Relaxed structures: Ga2Al4P5As

In Ga2Al4P5As, every Ga atom was replaced by B or In. Each began in the structure of Ga2Al4P5As, and the atoms and the lattice relaxed within its symmetry.

Ga2Al4P5As (P3m1), relaxed in r2SCAN (our DFT code):
{"group": "P3m1", "cell": {"a": 3.892, "c": 19.064}, "sites": [["Al", "1a", 0, 0, 0.4965], ["Al", "1b", "1/3", "2/3", 0.1657], ["Al", "1c", "2/3", "1/3", 0.3311], ["Al", "1c", "2/3", "1/3", 0.8358], ["As", "1b", "1/3", "2/3", 0.5423], ["Ga", "1a", 0, 0, 0.0005], ["Ga", "1b", "1/3", "2/3", 0.6707], ["P", "1a", 0, 0, 0.3721], ["P", "1a", 0, 0, 0.8762], ["P", "1b", "1/3", "2/3", 0.0414], ["P", "1c", "2/3", "1/3", 0.2065], ["P", "1c", "2/3", "1/3", 0.7114]]}

Ga2Al4P5As (P3m1), relaxed in LDA (VASP):
{"group": "P3m1", "cell": {"a": 3.862, "c": 18.923}, "sites": [["Al", "1a", 0, 0, 0.4966], ["Al", "1b", "1/3", "2/3", 0.1653], ["Al", "1c", "2/3", "1/3", 0.3309], ["Al", "1c", "2/3", "1/3", 0.8358], ["As", "1b", "1/3", "2/3", 0.5429], ["Ga", "1a", 0, 0, 0.0004], ["Ga", "1b", "1/3", "2/3", 0.671], ["P", "1a", 0, 0, 0.372], ["P", "1a", 0, 0, 0.8765], ["P", "1b", "1/3", "2/3", 0.0409], ["P", "1c", "2/3", "1/3", 0.2063], ["P", "1c", "2/3", "1/3", 0.7113]]}

Ga2Al4P5As (P3m1), relaxed in r2SCAN+D3(BJ) (our DFT code):
{"group": "P3m1", "cell": {"a": 3.875, "c": 18.982}, "sites": [["Al", "1a", 0, 0, 0.4965], ["Al", "1b", "1/3", "2/3", 0.1656], ["Al", "1c", "2/3", "1/3", 0.331], ["Al", "1c", "2/3", "1/3", 0.8358], ["As", "1b", "1/3", "2/3", 0.5423], ["Ga", "1a", 0, 0, 0.0005], ["Ga", "1b", "1/3", "2/3", 0.6707], ["P", "1a", 0, 0, 0.372], ["P", "1a", 0, 0, 0.8762], ["P", "1b", "1/3", "2/3", 0.0414], ["P", "1c", "2/3", "1/3", 0.2065], ["P", "1c", "2/3", "1/3", 0.7114]]}

B2Al4P5As (P3m1), relaxed in PBEsol (our DFT code):
{"group": "P3m1", "cell": {"a": 3.66, "c": 18.42}, "sites": [["Al", "1a", 0, 0, 0.5067], ["Al", "1b", "1/3", "2/3", 0.1528], ["Al", "1c", "2/3", "1/3", 0.3299], ["Al", "1c", "2/3", "1/3", 0.835], ["As", "1b", "1/3", "2/3", 0.5622], ["B", "1a", 0, 0, 0.9917], ["B", "1b", "1/3", "2/3", 0.6745], ["P", "1a", 0, 0, 0.3795], ["P", "1a", 0, 0, 0.8849], ["P", "1b", "1/3", "2/3", 0.0242], ["P", "1c", "2/3", "1/3", 0.2024], ["P", "1c", "2/3", "1/3", 0.7063]]}

B2Al4P5As (P3m1), relaxed in LDA (VASP):
{"group": "P3m1", "cell": {"a": 3.642, "c": 18.329}, "sites": [["Al", "1a", 0, 0, 0.5066], ["Al", "1b", "1/3", "2/3", 0.1527], ["Al", "1c", "2/3", "1/3", 0.3298], ["Al", "1c", "2/3", "1/3", 0.835], ["As", "1b", "1/3", "2/3", 0.5622], ["B", "1a", 0, 0, 0.9917], ["B", "1b", "1/3", "2/3", 0.6746], ["P", "1a", 0, 0, 0.3794], ["P", "1a", 0, 0, 0.885], ["P", "1b", "1/3", "2/3", 0.0242], ["P", "1c", "2/3", "1/3", 0.2024], ["P", "1c", "2/3", "1/3", 0.7063]]}

In2Al4P5As (P3m1), relaxed in r2SCAN (our DFT code):
{"group": "P3m1", "cell": {"a": 3.995, "c": 19.601}, "sites": [["Al", "1a", 0, 0, 0.4901], ["Al", "1b", "1/3", "2/3", 0.1724], ["Al", "1c", "2/3", "1/3", 0.3311], ["Al", "1c", "2/3", "1/3", 0.8356], ["As", "1b", "1/3", "2/3", 0.5321], ["In", "1a", 0, 0, 0.0031], ["In", "1b", "1/3", "2/3", 0.6662], ["P", "1a", 0, 0, 0.369], ["P", "1a", 0, 0, 0.8726], ["P", "1b", "1/3", "2/3", 0.0523], ["P", "1c", "2/3", "1/3", 0.21], ["P", "1c", "2/3", "1/3", 0.7154]]}

In2Al4P5As (P3m1), relaxed in PBEsol (our DFT code):
{"group": "P3m1", "cell": {"a": 3.987, "c": 19.536}, "sites": [["Al", "1a", 0, 0, 0.4901], ["Al", "1b", "1/3", "2/3", 0.1724], ["Al", "1c", "2/3", "1/3", 0.3311], ["Al", "1c", "2/3", "1/3", 0.8359], ["As", "1b", "1/3", "2/3", 0.5324], ["In", "1a", 0, 0, 0.003], ["In", "1b", "1/3", "2/3", 0.6665], ["P", "1a", 0, 0, 0.3688], ["P", "1a", 0, 0, 0.8727], ["P", "1b", "1/3", "2/3", 0.0519], ["P", "1c", "2/3", "1/3", 0.2097], ["P", "1c", "2/3", "1/3", 0.7154]]}

In2Al4P5As (P3m1), relaxed in LDA (VASP):
{"group": "P3m1", "cell": {"a": 3.964, "c": 19.415}, "sites": [["Al", "1a", 0, 0, 0.4904], ["Al", "1b", "1/3", "2/3", 0.1722], ["Al", "1c", "2/3", "1/3", 0.3311], ["Al", "1c", "2/3", "1/3", 0.8359], ["As", "1b", "1/3", "2/3", 0.5327], ["In", "1a", 0, 0, 0.0029], ["In", "1b", "1/3", "2/3", 0.6666], ["P", "1a", 0, 0, 0.3689], ["P", "1a", 0, 0, 0.8728], ["P", "1b", "1/3", "2/3", 0.0516], ["P", "1c", "2/3", "1/3", 0.2096], ["P", "1c", "2/3", "1/3", 0.7153]]}

In2Al4P5As (P3m1), relaxed in r2SCAN+D3(BJ) (our DFT code):
{"group": "P3m1", "cell": {"a": 3.978, "c": 19.518}, "sites": [["Al", "1a", 0, 0, 0.4901], ["Al", "1b", "1/3", "2/3", 0.1725], ["Al", "1c", "2/3", "1/3", 0.3311], ["Al", "1c", "2/3", "1/3", 0.8357], ["As", "1b", "1/3", "2/3", 0.5321], ["In", "1a", 0, 0, 0.003], ["In", "1b", "1/3", "2/3", 0.6661], ["P", "1a", 0, 0, 0.3689], ["P", "1a", 0, 0, 0.8726], ["P", "1b", "1/3", "2/3", 0.0524], ["P", "1c", "2/3", "1/3", 0.21], ["P", "1c", "2/3", "1/3", 0.7155]]}

In2Al4P5As (P3m1), held on the lattice of Ga2Al4P5As, relaxed in r2SCAN (our DFT code):
{"group": "P3m1", "cell": {"a": 3.892, "c": 19.064}, "sites": [["Al", "1a", 0, 0, 0.49], ["Al", "1b", "1/3", "2/3", 0.1732], ["Al", "1c", "2/3", "1/3", 0.3314], ["Al", "1c", "2/3", "1/3", 0.8362], ["As", "1b", "1/3", "2/3", 0.5318], ["In", "1a", 0, 0, 0.0026], ["In", "1b", "1/3", "2/3", 0.6656], ["P", "1a", 0, 0, 0.3686], ["P", "1a", 0, 0, 0.8722], ["P", "1b", "1/3", "2/3", 0.0528], ["P", "1c", "2/3", "1/3", 0.2099], ["P", "1c", "2/3", "1/3", 0.7157]]}

In2Al4P5As (P3m1), held on the lattice of Ga2Al4P5As, relaxed in PBEsol (our DFT code):
{"group": "P3m1", "cell": {"a": 3.886, "c": 19.034}, "sites": [["Al", "1a", 0, 0, 0.49], ["Al", "1b", "1/3", "2/3", 0.1731], ["Al", "1c", "2/3", "1/3", 0.3314], ["Al", "1c", "2/3", "1/3", 0.8364], ["As", "1b", "1/3", "2/3", 0.5321], ["In", "1a", 0, 0, 0.0025], ["In", "1b", "1/3", "2/3", 0.6658], ["P", "1a", 0, 0, 0.3684], ["P", "1a", 0, 0, 0.8724], ["P", "1b", "1/3", "2/3", 0.0525], ["P", "1c", "2/3", "1/3", 0.2097], ["P", "1c", "2/3", "1/3", 0.7157]]}

In2Al4P5As (P3m1), held on the lattice of Ga2Al4P5As, relaxed in LDA (VASP):
{"group": "P3m1", "cell": {"a": 3.862, "c": 18.923}, "sites": [["Al", "1a", 0, 0, 0.4902], ["Al", "1b", "1/3", "2/3", 0.1729], ["Al", "1c", "2/3", "1/3", 0.3314], ["Al", "1c", "2/3", "1/3", 0.8364], ["As", "1b", "1/3", "2/3", 0.5324], ["In", "1a", 0, 0, 0.0024], ["In", "1b", "1/3", "2/3", 0.6659], ["P", "1a", 0, 0, 0.3685], ["P", "1a", 0, 0, 0.8724], ["P", "1b", "1/3", "2/3", 0.0522], ["P", "1c", "2/3", "1/3", 0.2096], ["P", "1c", "2/3", "1/3", 0.7156]]}
